La6Co2Pt (P-31m)

This crystal was derived from La6Co2Ni (P-31m) by replacing Ni by Pt.

How was it computed?
The geometry is from r2SCAN (our DFT code, 500 eV cutoff) under symmetry constraints. Values from the hybrid HSE06 (our DFT code), PBEsol (our DFT code) and the machine-learned potential SevenNet-0 follow a separate relaxation.

Computing times, on virtual CPUs of a shared AMD EPYC server
Method | k-points | One run
r2SCAN (our DFT code) | 6×6×5 | 1.8 min on 1 CPU
r2SCAN (VASP) | 6×6×5 | not given
PBEsol (our DFT code) | 6×6×5 | 67 s on 1 CPU
r2SCAN (our DFT code, second run) | 6×6×5 | 61 s on 1 CPU
HSE06 (our DFT code) | 6×6×5 | 71 s on 8 CPUs
HISS (our DFT code) | 6×6×5 | 63 s on 8 CPUs
SevenNet-0 | n/a | under 1 s on 1 CPU
PBEsol+DMFT (w2dynamics) | 6×6×6 | not given
One run is the wall time to compute the 9-atom cell from scratch, at fixed geometry with those k-points, plus any analysis of its bands, orbitals and charges, which differs between methods. DMFT's k-points and times are for primitive cells, which can have fewer atoms, and one run covers its bands and all the iterations of its loop.

The properties listed below are for a state with no moment on Co. HSE06 tends to make a metal's bands too wide and its moments too large, so a GGA is often nearer to measurement. The density of states is a broadened average over interpolated bands, and can be 20% or more from the value at the Fermi level itself.

Where are the atoms?
The crystal is trigonal (P-31m). Its primitive cell in extended XYZ format, in Å:
9
Lattice="7.1621 0 0 -3.5811 6.2026 0 0 0 6.7291" pbc="T T T"
Co 0 4.135 0
Co 3.581 2.068 0
Pt 0 0 0
La 2.515 0 1.491
La 4.647 0 5.238
La -1.257 2.178 1.491
La -2.324 4.025 5.238
La 2.324 4.025 1.491
La 1.257 2.178 5.238

What does the calculation predict?
Property | r2SCAN | HSE06 | PBEsol | SevenNet-0
Formation energy (eV/atom) | −0.253 | −0.206 | −0.253 | −0.295
Volume per atom (Å³) | 33.21 | 33.61 | 30.78 | 31.72
Bulk modulus (GPa) | 23 | n/a | 22 | n/a
Density of states at E_F (states/eV per atom) | 0.89 | 0.66 | 0.99 | n/a
Shear modulus (GPa) | 7 | n/a | 10 | n/a
Debye temperature from elasticity (K) | 109 | n/a | 130 | n/a
Highest phonon at Γ (cm⁻¹) | n/a | n/a | 151 | 119

It has no band gap in r2SCAN. It has none in HSE06 or HISS either. Dynamical mean-field theory (PBEsol+DMFT in w2dynamics; U = 7.3 eV and J = 0.88 eV on Co d; no 4f states) describes the paramagnet at 600 K. Such results depend on U and J. The paramagnet is a Fermi liquid. It has a mass enhancement of 1.0 and no large unscreened d moment.

What is known of its stability?
At 0 K, PBEsol finds no imaginary vibration at the zone centre, though SevenNet-0 finds almost no stiffness against one strain.